Relaxed structures: Sr2RuO4

In Sr2RuO4, a fraction x of the Ru atoms was replaced by Ir. Every composition used one cell of 14 atoms with 2 of these sites, and the atoms and the lattice relaxed.

Sr2RuO4 (I4/mmm), relaxed in r2SCAN:
{"group": "I4/mmm", "cell": {"a": 3.851, "c": 12.791}, "sites": [["O", "4c", 0, 0.5, 0], ["O", "4e", 0, 0, 0.1622], ["Ru", "2a", 0, 0, 0], ["Sr", "4e", 0, 0, 0.3528]]}

Sr2RuO4 (I4/mmm), relaxed in PBEsol:
{"group": "I4/mmm", "cell": {"a": 3.83, "c": 12.683}, "sites": [["O", "4c", 0, 0.5, 0], ["O", "4e", 0, 0, 0.1627], ["Ru", "2a", 0, 0, 0], ["Sr", "4e", 0, 0, 0.3526]]}

Sr4IrRuO8 (Cmmm), spin-polarized, unstable to distortion according to a learned potential, relaxed in PBEsol (doubtful):
{"group": "Cmmm", "cell": {"a": 5.473, "b": 12.583, "c": 5.473}, "sites": [["Ir", "2a", 0, 0, 0], ["O", "4i", 0, 0.163, 0], ["O", "4j", 0, 0.3375, 0.5], ["O", "8o", 0.2488, 0.5, 0.2509], ["Ru", "2c", 0, 0.5, 0.5], ["Sr", "4i", 0, 0.3536, 0], ["Sr", "4j", 0, 0.1465, 0.5]]}

Sr2IrO4 (I4/mmm), spin-polarized, relaxed in r2SCAN:
{"group": "I4/mmm", "cell": {"a": 3.913, "c": 12.659}, "sites": [["Ir", "2a", 0, 0, 0], ["O", "4c", 0, 0.5, 0], ["O", "4e", 0, 0, 0.1626], ["Sr", "4e", 0, 0, 0.3539]]}

Sr2IrO4 (I4/mmm), spin-polarized, relaxed in PBEsol (doubtful):
{"group": "I4/mmm", "cell": {"a": 3.894, "c": 12.536}, "sites": [["Ir", "2a", 0, 0, 0], ["O", "4c", 0, 0.5, 0], ["O", "4e", 0, 0, 0.163], ["Sr", "4e", 0, 0, 0.354]]}
